Relaxed structures: Sr2MgNbO6

Biaxial strain was applied to Sr2MgNbO6 in the (001) plane. Positive strain is tensile. Indices refer to the conventional cell of the ordered crystal (C2/m). The atoms and the rest of the lattice relaxed, so that the only stress is the imposed one.

Sr2MgNbO6 (C2/m), -3% biaxial strain in the (001) plane, relaxed in r2SCAN (VASP):
{"group": "C2/m", "cell": {"a": 9.499, "b": 5.481, "c": 5.709, "beta": 123.94}, "sites": [["Mg", "2a", 0, 0, 0], ["Nb", "2d", 0, 0.5, 0.5], ["O", "4i", 0.248, 0.5, 0.6999], ["O", "8j", 0.022, 0.2526, 0.7679], ["Sr", "4i", 0.2451, 0.5, 0.2426]]}

Sr2MgNbO6 (C2/m), -3% biaxial strain in the (001) plane, relaxed in PBEsol (VASP):
{"group": "C2/m", "cell": {"a": 9.467, "b": 5.457, "c": 5.707, "beta": 123.98}, "sites": [["Mg", "2a", 0, 0, 0], ["Nb", "2d", 0, 0.5, 0.5], ["O", "4i", 0.2477, 0.5, 0.6881], ["O", "8j", 0.0277, 0.2529, 0.773], ["Sr", "4i", 0.2442, 0.5, 0.2411]]}

Sr2MgNbO6 (C2/m), -1.5% biaxial strain in the (001) plane, relaxed in r2SCAN (VASP):
{"group": "C2/m", "cell": {"a": 9.646, "b": 5.566, "c": 5.683, "beta": 124.64}, "sites": [["Mg", "2a", 0, 0, 0], ["Nb", "2d", 0, 0.5, 0.5], ["O", "4i", 0.2469, 0.5, 0.707], ["O", "8j", 0.0191, 0.253, 0.7651], ["Sr", "4i", 0.2477, 0.5, 0.246]]}

Sr2MgNbO6 (C2/m), -1.5% biaxial strain in the (001) plane, relaxed in PBEsol (VASP):
{"group": "C2/m", "cell": {"a": 9.614, "b": 5.542, "c": 5.676, "beta": 124.68}, "sites": [["Mg", "2a", 0, 0, 0], ["Nb", "2d", 0, 0.5, 0.5], ["O", "4i", 0.2466, 0.5, 0.695], ["O", "8j", 0.0252, 0.2532, 0.7707], ["Sr", "4i", 0.2471, 0.5, 0.2445]]}

Sr2MgNbO6 (C2/m), +1.5% biaxial strain in the (001) plane, relaxed in r2SCAN (VASP):
{"group": "C2/m", "cell": {"a": 9.723, "b": 5.735, "c": 5.652, "beta": 124.19}, "sites": [["Mg", "2a", 0, 0, 0], ["Nb", "2d", 0, 0.5, 0.5], ["O", "4i", 0.2449, 0.5, 0.7755], ["O", "8j", 0.0168, 0.2545, 0.2708], ["Sr", "4i", 0.2484, 0, 0.7481]]}

Sr2MgNbO6 (C2/m), +1.5% biaxial strain in the (001) plane, relaxed in PBEsol (VASP):
{"group": "C2/m", "cell": {"a": 9.686, "b": 5.711, "c": 5.636, "beta": 124.2}, "sites": [["Mg", "2a", 0, 0, 0], ["Nb", "2d", 0, 0.5, 0.5], ["O", "4i", 0.2443, 0.5, 0.7867], ["O", "8j", 0.0232, 0.2544, 0.2776], ["Sr", "4i", 0.2481, 0, 0.7461]]}

Sr2MgNbO6 (C2/m), +3% biaxial strain in the (001) plane, relaxed in r2SCAN (VASP):
{"group": "C2/m", "cell": {"a": 9.659, "b": 5.82, "c": 5.644, "beta": 123.06}, "sites": [["Mg", "2a", 0, 0, 0], ["Nb", "2d", 0, 0.5, 0.5], ["O", "4i", 0.2438, 0.5, 0.7718], ["O", "8j", 0.0168, 0.2555, 0.271], ["Sr", "4i", 0.2468, 0, 0.7466]]}

Sr2MgNbO6 (C2/m), +3% biaxial strain in the (001) plane, relaxed in PBEsol (VASP):
{"group": "C2/m", "cell": {"a": 9.618, "b": 5.795, "c": 5.623, "beta": 123.03}, "sites": [["Mg", "2a", 0, 0, 0], ["Nb", "2d", 0, 0.5, 0.5], ["O", "4i", 0.243, 0.5, 0.7835], ["O", "8j", 0.0238, 0.2553, 0.2782], ["Sr", "4i", 0.246, 0, 0.7435]]}

Sr2MgNbO6 (C2/m), +3% biaxial strain in the (001) plane, other dimensions held, relaxed in r2SCAN (VASP):
{"group": "C2/m", "cell": {"a": 9.829, "b": 5.82, "c": 5.723, "beta": 124.02}, "sites": [["Mg", "2a", 0, 0, 0], ["Nb", "2d", 0, 0.5, 0.5], ["O", "4i", 0.2434, 0.5, 0.7728], ["O", "8j", 0.0165, 0.2562, 0.2721], ["Sr", "4i", 0.2482, 0, 0.7475]]}

Sr2MgNbO6 (C2/m), +3% biaxial strain in the (001) plane, other dimensions held, relaxed in PBEsol (VASP):
{"group": "C2/m", "cell": {"a": 9.797, "b": 5.795, "c": 5.71, "beta": 124.07}, "sites": [["Mg", "2a", 0, 0, 0], ["Nb", "2d", 0, 0.5, 0.5], ["O", "4i", 0.2426, 0.5, 0.7851], ["O", "8j", 0.0236, 0.2561, 0.2796], ["Sr", "4i", 0.248, 0, 0.7453]]}
